Relaxed structures: ScAlTa2O8

In ScAlTa2O8, one Al atom in 4 was replaced by Zn, Ge or Hg. All runs used one cell of 48 atoms, in which the atoms and the lattice relaxed.

ScAlTa2O8 (P2/m), relaxed in vdW-DF3-opt1 (Quantum ESPRESSO):
{"group": "P2/m", "cell": {"a": 4.641, "b": 3.062, "c": 9.374, "beta": 91.07}, "sites": [["Al", "1h", 0.5, 0.5, 0.5], ["O", "2m", 0.2891, 0, 0.8951], ["O", "2m", 0.3092, 0, 0.4069], ["O", "2n", 0.1903, 0.5, 0.1668], ["O", "2n", 0.2052, 0.5, 0.6415], ["Sc", "1e", 0.5, 0.5, 0], ["Ta", "2m", 0.0018, 0, 0.7379]]}

ScAlTa2O8 (P2/m), relaxed in r2SCAN+D3(BJ)-ATM (our DFT code):
{"group": "P2/m", "cell": {"a": 4.625, "b": 3.058, "c": 9.349, "beta": 91.07}, "sites": [["Al", "1h", 0.5, 0.5, 0.5], ["O", "2m", 0.2889, 0, 0.8943], ["O", "2m", 0.3089, 0, 0.4072], ["O", "2n", 0.1885, 0.5, 0.1678], ["O", "2n", 0.2061, 0.5, 0.641], ["Sc", "1e", 0.5, 0.5, 0], ["Ta", "2m", 0.0024, 0, 0.7371]]}

ScAlTa2O8 (P2/m), relaxed in HSEsol (our DFT code):
{"group": "P2/m", "cell": {"a": 4.599, "b": 3.043, "c": 9.294, "beta": 91.12}, "sites": [["Al", "1h", 0.5, 0.5, 0.5], ["O", "2m", 0.2893, 0, 0.8946], ["O", "2m", 0.3085, 0, 0.4073], ["O", "2n", 0.1882, 0.5, 0.1678], ["O", "2n", 0.2056, 0.5, 0.6416], ["Sc", "1e", 0.5, 0.5, 0], ["Ta", "2m", 0.0028, 0, 0.7372]]}

Zn substituting for Al in ScAlTa2O8 (P2/m), 1 in 4, spin-polarized, relaxed in r2SCAN (our DFT code):
{"group": "C2/m", "cell": {"a": 9.332, "b": 12.294, "c": 10.386, "beta": 115.35}, "sites": [["Al", "2d", 0, 0.5, 0.5], ["Al", "4h", 0, 0.2539, 0.5], ["O", "4i", 0.0104, 0, 0.8291], ["O", "4i", 0.0135, 0.5, 0.8363], ["O", "4i", 0.2201, 0.5, 0.6403], ["O", "4i", 0.2279, 0, 0.6467], ["O", "8j", 0.0104, 0.251, 0.8367], ["O", "8j", 0.0479, 0.3767, 0.4064], ["O", "8j", 0.0518, 0.1397, 0.4042], ["O", "8j", 0.1967, 0.1255, 0.1053], ["O", "8j", 0.1994, 0.3757, 0.1063], ["O", "8j", 0.2188, 0.2495, 0.6442], ["Sc", "4e", 0.25, 0.25, 0], ["Sc", "4i", 0.2485, 0, 0.0012], ["Ta", "8j", 0.1314, 0.3754, 0.2602], ["Ta", "8j", 0.1314, 0.1255, 0.2633], ["Zn", "2c", 0, 0, 0.5]]}

Zn substituting for Al in ScAlTa2O8 (P2/m), 1 in 4, spin-polarized, relaxed in PBEsol (our DFT code):
{"group": "C2/m", "cell": {"a": 9.333, "b": 12.254, "c": 10.38, "beta": 115.34}, "sites": [["Al", "2d", 0, 0.5, 0.5], ["Al", "4h", 0, 0.2538, 0.5], ["O", "4i", 0.0112, 0, 0.8303], ["O", "4i", 0.0142, 0.5, 0.837], ["O", "4i", 0.2207, 0.5, 0.6409], ["O", "4i", 0.2282, 0, 0.647], ["O", "8j", 0.0111, 0.2509, 0.8373], ["O", "8j", 0.0478, 0.3767, 0.4061], ["O", "8j", 0.0514, 0.1392, 0.404], ["O", "8j", 0.1967, 0.1256, 0.1048], ["O", "8j", 0.1993, 0.3758, 0.1056], ["O", "8j", 0.2195, 0.2494, 0.6446], ["Sc", "4e", 0.25, 0.25, 0], ["Sc", "4i", 0.2487, 0, 0.0015], ["Ta", "8j", 0.1308, 0.1254, 0.2625], ["Ta", "8j", 0.131, 0.3754, 0.2596], ["Zn", "2c", 0, 0, 0.5]]}

Zn substituting for Al in ScAlTa2O8 (P2/m), 1 in 4, spin-polarized, relaxed in r2SCAN+D3(BJ)-ATM (our DFT code):
{"group": "C2/m", "cell": {"a": 9.312, "b": 12.282, "c": 10.37, "beta": 115.4}, "sites": [["Al", "2d", 0, 0.5, 0.5], ["Al", "4h", 0, 0.2539, 0.5], ["O", "4i", 0.0107, 0, 0.8292], ["O", "4i", 0.0137, 0.5, 0.8364], ["O", "4i", 0.2198, 0.5, 0.6402], ["O", "4i", 0.2276, 0, 0.6465], ["O", "8j", 0.0106, 0.251, 0.8368], ["O", "8j", 0.0479, 0.3767, 0.4065], ["O", "8j", 0.0517, 0.1397, 0.4043], ["O", "8j", 0.1966, 0.1255, 0.1051], ["O", "8j", 0.1993, 0.3757, 0.1062], ["O", "8j", 0.2186, 0.2495, 0.6441], ["Sc", "4e", 0.25, 0.25, 0], ["Sc", "4i", 0.2484, 0, 0.0012], ["Ta", "8j", 0.1314, 0.1255, 0.2633], ["Ta", "8j", 0.1314, 0.3754, 0.2602], ["Zn", "2c", 0, 0, 0.5]]}

Ge substituting for Al in ScAlTa2O8 (P2/m), 1 in 4, relaxed in r2SCAN (our DFT code):
{"group": "C2/m", "cell": {"a": 9.298, "b": 12.208, "c": 10.399, "beta": 115.51}, "sites": [["Al", "2d", 0, 0.5, 0.5], ["Al", "4h", 0, 0.2514, 0.5], ["Ge", "2c", 0, 0, 0.5], ["O", "4i", 0.0116, 0, 0.8328], ["O", "4i", 0.0124, 0.5, 0.8339], ["O", "4i", 0.2166, 0.5, 0.6399], ["O", "4i", 0.2168, 0, 0.6404], ["O", "8j", 0.0127, 0.2489, 0.8329], ["O", "8j", 0.0483, 0.1227, 0.4078], ["O", "8j", 0.0484, 0.3749, 0.4068], ["O", "8j", 0.1966, 0.3741, 0.1063], ["O", "8j", 0.1978, 0.1242, 0.1058], ["O", "8j", 0.2172, 0.2505, 0.6398], ["Sc", "4e", 0.25, 0.25, 0], ["Sc", "4i", 0.2489, 0.5, 0.0034], ["Ta", "8j", 0.13, 0.3741, 0.2621], ["Ta", "8j", 0.1349, 0.1247, 0.2604]]}

Ge substituting for Al in ScAlTa2O8 (P2/m), 1 in 4, relaxed in PBEsol (our DFT code):
{"group": "C2/m", "cell": {"a": 9.302, "b": 12.17, "c": 10.393, "beta": 115.48}, "sites": [["Al", "2d", 0, 0.5, 0.5], ["Al", "4h", 0, 0.2514, 0.5], ["Ge", "2c", 0, 0, 0.5], ["O", "4i", 0.0125, 0, 0.8331], ["O", "4i", 0.0135, 0.5, 0.8348], ["O", "4i", 0.2175, 0.5, 0.6403], ["O", "4i", 0.218, 0, 0.6411], ["O", "8j", 0.0137, 0.2489, 0.8337], ["O", "8j", 0.0481, 0.375, 0.4064], ["O", "8j", 0.0482, 0.1234, 0.4074], ["O", "8j", 0.1964, 0.3741, 0.1057], ["O", "8j", 0.1975, 0.1241, 0.105], ["O", "8j", 0.218, 0.2505, 0.6404], ["Sc", "4e", 0.25, 0.25, 0], ["Sc", "4i", 0.249, 0.5, 0.0036], ["Ta", "8j", 0.1294, 0.3741, 0.2613], ["Ta", "8j", 0.1344, 0.1247, 0.2597]]}

Ge substituting for Al in ScAlTa2O8 (P2/m), 1 in 4, relaxed in vdW-DF3-opt1 (Quantum ESPRESSO):
{"group": "C2/m", "cell": {"a": 9.311, "b": 12.214, "c": 10.412, "beta": 115.54}, "sites": [["Al", "2d", 0, 0.5, 0.5], ["Al", "4h", 0, 0.2515, 0.5], ["Ge", "2c", 0, 0, 0.5], ["O", "4i", 0.0132, 0, 0.8331], ["O", "4i", 0.0143, 0.5, 0.8351], ["O", "4i", 0.2174, 0.5, 0.6401], ["O", "4i", 0.218, 0, 0.6412], ["O", "8j", 0.0144, 0.2488, 0.834], ["O", "8j", 0.0481, 0.3751, 0.4065], ["O", "8j", 0.0482, 0.1239, 0.4073], ["O", "8j", 0.1961, 0.3741, 0.1054], ["O", "8j", 0.1971, 0.1241, 0.1046], ["O", "8j", 0.2178, 0.2505, 0.6404], ["Sc", "4e", 0.25, 0.25, 0], ["Sc", "4i", 0.2491, 0.5, 0.0036], ["Ta", "8j", 0.1292, 0.3741, 0.2611], ["Ta", "8j", 0.1341, 0.1248, 0.2597]]}

Ge substituting for Al in ScAlTa2O8 (P2/m), 1 in 4, relaxed in r2SCAN+D3(BJ)-ATM (our DFT code):
{"group": "C2/m", "cell": {"a": 9.278, "b": 12.194, "c": 10.383, "beta": 115.54}, "sites": [["Al", "2d", 0, 0.5, 0.5], ["Al", "4h", 0, 0.2514, 0.5], ["Ge", "2c", 0, 0, 0.5], ["O", "4i", 0.0119, 0, 0.8328], ["O", "4i", 0.0128, 0.5, 0.834], ["O", "4i", 0.2165, 0.5, 0.6398], ["O", "4i", 0.2166, 0, 0.6403], ["O", "8j", 0.0131, 0.2489, 0.8329], ["O", "8j", 0.0483, 0.1227, 0.4078], ["O", "8j", 0.0483, 0.3749, 0.4068], ["O", "8j", 0.1963, 0.3741, 0.1061], ["O", "8j", 0.1976, 0.1242, 0.1056], ["O", "8j", 0.217, 0.2505, 0.6397], ["Sc", "4e", 0.25, 0.25, 0], ["Sc", "4i", 0.2489, 0.5, 0.0034], ["Ta", "8j", 0.13, 0.374, 0.2621], ["Ta", "8j", 0.1349, 0.1247, 0.2604]]}

Ge substituting for Al in ScAlTa2O8 (P2/m), 1 in 4, relaxed in HSE06 (our DFT code):
{"group": "C2/m", "cell": {"a": 9.294, "b": 12.196, "c": 10.378, "beta": 115.43}, "sites": [["Al", "2d", 0, 0.5, 0.5], ["Al", "4h", 0, 0.2514, 0.5], ["Ge", "2c", 0, 0, 0.5], ["O", "4i", 0.0107, 0, 0.8328], ["O", "4i", 0.0115, 0.5, 0.834], ["O", "4i", 0.217, 0, 0.6405], ["O", "4i", 0.2172, 0.5, 0.6403], ["O", "8j", 0.0118, 0.2489, 0.8329], ["O", "8j", 0.0482, 0.1225, 0.4078], ["O", "8j", 0.0485, 0.3749, 0.4067], ["O", "8j", 0.1974, 0.3742, 0.1066], ["O", "8j", 0.1985, 0.1243, 0.1061], ["O", "8j", 0.2177, 0.2505, 0.6401], ["Sc", "4e", 0.25, 0.25, 0], ["Sc", "4i", 0.2488, 0.5, 0.0032], ["Ta", "8j", 0.1306, 0.3741, 0.2622], ["Ta", "8j", 0.1352, 0.1247, 0.2604]]}

Hg substituting for Al in ScAlTa2O8 (P2/m), 1 in 4, spin-polarized, relaxed in r2SCAN (our DFT code):
{"group": "C2/m", "cell": {"a": 9.445, "b": 12.292, "c": 10.411, "beta": 114.9}, "sites": [["Al", "2d", 0, 0.5, 0.5], ["Al", "4h", 0, 0.2571, 0.5], ["Hg", "2c", 0, 0, 0.5], ["O", "4i", 0.009, 0, 0.8249], ["O", "4i", 0.0243, 0.5, 0.8438], ["O", "4i", 0.2229, 0.5, 0.6391], ["O", "4i", 0.2497, 0.5, 0.3412], ["O", "8j", 0.0145, 0.2471, 0.8393], ["O", "8j", 0.0423, 0.3767, 0.4037], ["O", "8j", 0.0522, 0.1446, 0.4044], ["O", "8j", 0.1946, 0.3744, 0.104], ["O", "8j", 0.1964, 0.124, 0.1044], ["O", "8j", 0.2263, 0.2482, 0.6486], ["Sc", "4e", 0.25, 0.25, 0], ["Sc", "4i", 0.2427, 0, 0.9914], ["Ta", "8j", 0.1181, 0.3752, 0.2526], ["Ta", "8j", 0.1361, 0.1263, 0.2611]]}

Hg substituting for Al in ScAlTa2O8 (P2/m), 1 in 4, spin-polarized, relaxed in PBEsol (our DFT code):
{"group": "C2/m", "cell": {"a": 9.44, "b": 12.254, "c": 10.405, "beta": 114.9}, "sites": [["Al", "2d", 0, 0.5, 0.5], ["Al", "4h", 0, 0.2571, 0.5], ["Hg", "2c", 0, 0, 0.5], ["O", "4i", 0.0096, 0, 0.8261], ["O", "4i", 0.0248, 0.5, 0.8444], ["O", "4i", 0.2232, 0.5, 0.6396], ["O", "4i", 0.2499, 0, 0.6588], ["O", "8j", 0.0151, 0.2469, 0.8399], ["O", "8j", 0.0421, 0.3767, 0.4034], ["O", "8j", 0.0521, 0.1441, 0.4041], ["O", "8j", 0.1947, 0.3744, 0.1034], ["O", "8j", 0.1968, 0.1241, 0.104], ["O", "8j", 0.2266, 0.2478, 0.6488], ["Sc", "4e", 0.25, 0.25, 0], ["Sc", "4i", 0.2431, 0, 0.9918], ["Ta", "8j", 0.118, 0.3751, 0.2521], ["Ta", "8j", 0.1356, 0.1261, 0.2604]]}

Hg substituting for Al in ScAlTa2O8 (P2/m), 1 in 4, spin-polarized, relaxed in r2SCAN+D3(BJ)-ATM (our DFT code):
{"group": "C2/m", "cell": {"a": 9.423, "b": 12.281, "c": 10.393, "beta": 114.96}, "sites": [["Al", "2d", 0, 0.5, 0.5], ["Al", "4h", 0, 0.2571, 0.5], ["Hg", "2c", 0, 0, 0.5], ["O", "4i", 0.0091, 0, 0.8248], ["O", "4i", 0.0246, 0.5, 0.844], ["O", "4i", 0.2224, 0.5, 0.6387], ["O", "4i", 0.2499, 0.5, 0.3413], ["O", "8j", 0.0147, 0.247, 0.8394], ["O", "8j", 0.0422, 0.3767, 0.4037], ["O", "8j", 0.0523, 0.1446, 0.4045], ["O", "8j", 0.1945, 0.3744, 0.1038], ["O", "8j", 0.1964, 0.124, 0.1043], ["O", "8j", 0.2257, 0.2481, 0.6483], ["Sc", "4e", 0.25, 0.25, 0], ["Sc", "4i", 0.2425, 0, 0.9912], ["Ta", "8j", 0.1181, 0.3752, 0.2525], ["Ta", "8j", 0.1364, 0.1263, 0.2612]]}

Hg substituting for Al in ScAlTa2O8 (P2/m), 1 in 4, spin-polarized, relaxed in HSE06 (our DFT code):
{"group": "C2/m", "cell": {"a": 9.452, "b": 12.264, "c": 10.396, "beta": 114.72}, "sites": [["Al", "2d", 0, 0.5, 0.5], ["Al", "4h", 0, 0.2567, 0.5], ["Hg", "2c", 0, 0, 0.5], ["O", "4i", 0.0086, 0, 0.8257], ["O", "4i", 0.024, 0.5, 0.8438], ["O", "4i", 0.2243, 0.5, 0.6401], ["O", "4i", 0.2482, 0.5, 0.3404], ["O", "8j", 0.0142, 0.247, 0.8392], ["O", "8j", 0.042, 0.3765, 0.4037], ["O", "8j", 0.0514, 0.1432, 0.4046], ["O", "8j", 0.1947, 0.3744, 0.104], ["O", "8j", 0.1971, 0.124, 0.1047], ["O", "8j", 0.2281, 0.2481, 0.6492], ["Sc", "4e", 0.25, 0.25, 0], ["Sc", "4i", 0.2435, 0, 0.9917], ["Ta", "8j", 0.118, 0.3752, 0.2525], ["Ta", "8j", 0.1358, 0.1262, 0.2605]]}

Hg substituting for Al in ScAlTa2O8 (P2/m), 1 in 4, spin-polarized, relaxed in HSEsol (our DFT code):
{"group": "C2/m", "cell": {"a": 9.376, "b": 12.206, "c": 10.331, "beta": 114.91}, "sites": [["Al", "2d", 0, 0.5, 0.5], ["Al", "4h", 0, 0.2563, 0.5], ["Hg", "2c", 0, 0, 0.5], ["O", "4i", 0.0085, 0, 0.8257], ["O", "4i", 0.0247, 0.5, 0.8442], ["O", "4i", 0.2228, 0.5, 0.6391], ["O", "4i", 0.2489, 0.5, 0.341], ["O", "8j", 0.0145, 0.2466, 0.8392], ["O", "8j", 0.0418, 0.3763, 0.4035], ["O", "8j", 0.0516, 0.1424, 0.4046], ["O", "8j", 0.1945, 0.3743, 0.1038], ["O", "8j", 0.1972, 0.1239, 0.1046], ["O", "8j", 0.2268, 0.2479, 0.6483], ["Sc", "4e", 0.25, 0.25, 0], ["Sc", "4i", 0.2426, 0, 0.9911], ["Ta", "8j", 0.1177, 0.3752, 0.2523], ["Ta", "8j", 0.1366, 0.1263, 0.261]]}
